Relaxed structures: WTiSi2

One point defect at a time was put into WTiSi2: Si vacancy (next to 6 Si, 2 Ti and 4 W); W vacancy. The perfect cell has 32 atoms. Its lattice was held, and the atoms relaxed.

WTiSi2 (Pmm2), relaxed in PBEsol (Quantum ESPRESSO):
{"group": "Pmm2", "cell": {"a": 3.033, "b": 4.003, "c": 4.722}, "sites": [["Si", "1b", 0, 0.5, 0.623], ["Si", "1d", 0.5, 0.5, 0.1279], ["Ti", "1a", 0, 0, 0.9764], ["W", "1c", 0.5, 0, 0.4757]]}

A neutral Si vacancy (next to 6 Si, 2 Ti and 4 W) in WTiSi2 (Pmm2), 32-atom cell, relaxed in PBEsol (Quantum ESPRESSO):
{"group": "Imm2", "cell": {"a": 8.006, "b": 12.133, "c": 9.445}, "sites": [["Si", "2a", 0, 0, 0.4315], ["Si", "2a", 0, 0, 0.9337], ["Si", "2b", 0, 0.5, 0.4514], ["Si", "4d", 0, 0.1194, 0.2002], ["Si", "4d", 0, 0.1234, 0.6993], ["Si", "4d", 0, 0.265, 0.4342], ["Si", "4d", 0, 0.2703, 0.935], ["Si", "4d", 0, 0.3717, 0.6814], ["Si", "4d", 0, 0.3855, 0.1592], ["Ti", "4c", 0.235, 0.5, 0.7689], ["Ti", "4c", 0.2441, 0.5, 0.2633], ["Ti", "8e", 0.2458, 0.251, 0.2606], ["W", "8e", 0.2346, 0.1261, 0.5128], ["W", "8e", 0.2405, 0.1255, 0.0142]]}

A neutral W vacancy in WTiSi2 (Pmm2), 32-atom cell, relaxed in PBEsol (Quantum ESPRESSO):
{"group": "Imm2", "cell": {"a": 8.006, "b": 12.133, "c": 9.445}, "sites": [["Si", "4c", 0.2489, 0, 0.9444], ["Si", "4c", 0.2493, 0.5, 0.9302], ["Si", "8e", 0.2477, 0.1247, 0.6873], ["Si", "8e", 0.2487, 0.1231, 0.195], ["Si", "8e", 0.2499, 0.2516, 0.9331], ["Ti", "4d", 0, 0.1193, 0.5034], ["Ti", "4d", 0, 0.1265, 0.0152], ["Ti", "4d", 0, 0.3718, 0.5122], ["Ti", "4d", 0, 0.3747, 0.0137], ["W", "2a", 0, 0, 0.7615], ["W", "2b", 0, 0.5, 0.2645], ["W", "2b", 0, 0.5, 0.7632], ["W", "4d", 0, 0.2486, 0.2588], ["W", "4d", 0, 0.2494, 0.7597]]}
